Trigonal Bi2Te2ClI from first principles

The starting structure is that of BiTeCl (P6_3mc), with half of the Cl replaced by I in one ordered arrangement.

Method
VASP relaxed the cell in PBE+D3(BJ), with PBE PAW potentials (Cl, Te, I, Bi_d), a 450 eV cutoff, Gaussian smearing of 0.02 eV. That geometry also served for the hybrid HSE06 (PySCF). A copy was also relaxed with the machine-learned potential PET-OMAD-S+D3(BJ).

Computing times, on virtual CPUs of a shared server
Method | k-points | One run
PBE+D3(BJ) (VASP) | 7×7×2 | not given
GLLB-SC (GPAW) | 7×7×2 | 86 s on 2 CPUs
HSE06 (PySCF) | 4×4×1 | not given
PET-OMAD-S+D3(BJ) | n/a | under 1 s on 1 CPU
One run is the wall time to compute the 6-atom cell from scratch, at fixed geometry with those k-points, plus any analysis of its bands, orbitals and charges, which differs between methods.

Spin-orbit coupling is left out of the properties listed below, though the crystal holds Bi, I and Te. The formation energy's elemental references include the I2 molecule.

Structure
The crystal is trigonal (P3m1). Its primitive cell in fractional coordinates:
a, b, c = 4.294, 4.294, 13.072 Å; α, β, γ = 90°, 90°, 120°
Cl 0 0 0.0021
Te 0.6667 0.3333 0.2617
Te 0.3333 0.6667 0.7914
I 0 0 0.4945
Bi 0.3333 0.6667 0.1279
Bi 0.6667 0.3333 0.6585

Stability
At 0 K, PBE+D3(BJ) finds a vibration that is very soft or unstable.

Properties
Property | Method and value
Band gap (eV) | PBE+D3(BJ) gives 1.01, HSE06 gives 1.40
Formation energy (eV/atom) | PBE+D3(BJ) gives −0.562, PET-OMAD-S+D3(BJ) gives −0.555
Volume per atom (Å³) | PBE+D3(BJ) gives 34.79, PET-OMAD-S+D3(BJ) gives 32.21
Bulk modulus (GPa) | PBE+D3(BJ) gives 22, PET-OMAD-S+D3(BJ) gives 29

In PBE+D3(BJ) the gap is nearly direct; the conduction edge is mainly Bi p. GLLB-SC in the program GPAW disagrees on the band gap, giving 1.82 eV.